Relaxed structures: Ba3Nb2S7

One point defect at a time was put into Ba3Nb2S7: S vacancy (site 1 of 3); Ba vacancy (12-fold site); S interstitial. The perfect cell has 24 atoms. Its lattice was held, and the atoms relaxed.

A neutral S vacancy (site 1 of 3) in Ba3Nb2S7 (I4/mmm), 24-atom cell, relaxed in r2SCAN:
{"group": "Cmmm", "cell": {"a": 6.851, "b": 25.511, "c": 6.851}, "sites": [["Ba", "2a", 0, 0, 0], ["Ba", "2c", 0, 0.5, 0.5], ["Ba", "4i", 0, 0.1828, 0], ["Ba", "4j", 0, 0.3237, 0.5], ["Nb", "4i", 0, 0.41, 0], ["Nb", "4j", 0, 0.1097, 0.5], ["S", "2b", 0, 0.5, 0], ["S", "4i", 0, 0.3069, 0], ["S", "4j", 0, 0.2013, 0.5], ["S", "16r", 0.2425, 0.0908, 0.2563]]}

A neutral S vacancy (site 1 of 3) in Ba3Nb2S7 (I4/mmm), 24-atom cell, relaxed in PBEsol:
{"group": "Cmmm", "cell": {"a": 6.774, "b": 25.123, "c": 6.774}, "sites": [["Ba", "2a", 0, 0, 0], ["Ba", "2c", 0, 0.5, 0.5], ["Ba", "4i", 0, 0.1823, 0], ["Ba", "4j", 0, 0.324, 0.5], ["Nb", "4i", 0, 0.409, 0], ["Nb", "4j", 0, 0.11, 0.5], ["S", "2b", 0, 0.5, 0], ["S", "4i", 0, 0.3064, 0], ["S", "4j", 0, 0.2024, 0.5], ["S", "16r", 0.2429, 0.0912, 0.2557]]}

A neutral Ba vacancy (12-fold site) in Ba3Nb2S7 (I4/mmm), 24-atom cell, relaxed in r2SCAN:
{"group": "Cmmm", "cell": {"a": 6.851, "b": 25.511, "c": 6.851}, "sites": [["Ba", "2c", 0, 0.5, 0.5], ["Ba", "4i", 0, 0.1808, 0], ["Ba", "4j", 0, 0.3177, 0.5], ["Nb", "4i", 0, 0.4048, 0], ["Nb", "4j", 0, 0.0951, 0.5], ["S", "2b", 0, 0.5, 0], ["S", "2d", 0, 0, 0.5], ["S", "4i", 0, 0.3051, 0], ["S", "4j", 0, 0.1946, 0.5], ["S", "16r", 0.2482, 0.4041, 0.2518]]}

A neutral Ba vacancy (12-fold site) in Ba3Nb2S7 (I4/mmm), 24-atom cell, relaxed in PBEsol:
{"group": "Cmmm", "cell": {"a": 6.774, "b": 25.123, "c": 6.774}, "sites": [["Ba", "2c", 0, 0.5, 0.5], ["Ba", "4i", 0, 0.1805, 0], ["Ba", "4j", 0, 0.3181, 0.5], ["Nb", "4i", 0, 0.4041, 0], ["Nb", "4j", 0, 0.0958, 0.5], ["S", "2b", 0, 0.5, 0], ["S", "2d", 0, 0, 0.5], ["S", "4i", 0, 0.304, 0], ["S", "4j", 0, 0.1956, 0.5], ["S", "16r", 0.2482, 0.4037, 0.2518]]}

A neutral S interstitial in Ba3Nb2S7 (I4/mmm), 24-atom cell, relaxed in r2SCAN:
25
Lattice="4.8447 4.8447 0 -4.8447 4.8447 0 2.4224 -2.4224 12.7553" pbc="T T T"
S 2.554 2.558 0.072
Ba -4.769 4.844 0.079
Ba 0.08 4.835 0.085
S 2.44 7.119 0.15
S -2.316 4.836 2.271
S 0.093 2.442 2.463
Nb 2.528 2.42 2.506
S 0.093 7.234 2.537
Nb -2.33 2.416 2.586
S 2.528 4.838 2.675
Ba 0.247 0.011 4.559
Ba 0.067 4.831 4.742
S 2.463 2.168 4.986
S -2.35 2.677 5.02
S 3.324 4.828 6.95
S 0.313 0.044 7.935
S -0.066 4.786 7.869
Ba 2.442 2.305 8.222
Ba -2.366 2.531 8.234
S 4.892 2.42 10.349
S 2.496 4.847 10.337
Nb 0.076 4.85 10.35
S 2.476 -0.008 10.515
S 0.063 2.419 10.532
Nb 0.044 -0.02 10.553

A neutral S interstitial in Ba3Nb2S7 (I4/mmm), 24-atom cell, relaxed in PBEsol:
25
Lattice="4.7902 4.7902 0 -4.7902 4.7902 0 2.3951 -2.3951 12.5617" pbc="T T T"
S 2.535 2.54 0.067
Ba -4.712 4.791 0.08
Ba 0.084 4.78 0.081
S 2.413 7.026 0.155
S -2.281 4.779 2.23
S 0.101 2.412 2.44
Nb 2.508 2.394 2.477
S 0.102 7.154 2.516
Nb -2.295 2.386 2.57
S 2.51 4.783 2.66
Ba 0.257 0.01 4.501
Ba 0.056 4.775 4.652
S 2.449 2.13 4.94
S -2.308 2.662 4.983
S 3.209 4.773 6.821
S -0.062 4.726 7.719
S 0.274 0.052 7.787
Ba 2.408 2.265 8.102
Ba -2.336 2.515 8.12
S 4.837 2.394 10.175
Nb 0.077 4.796 10.174
S 2.469 4.794 10.152
Nb 0.044 -0.019 10.377
S 2.451 -0.006 10.353
S 0.064 2.393 10.372
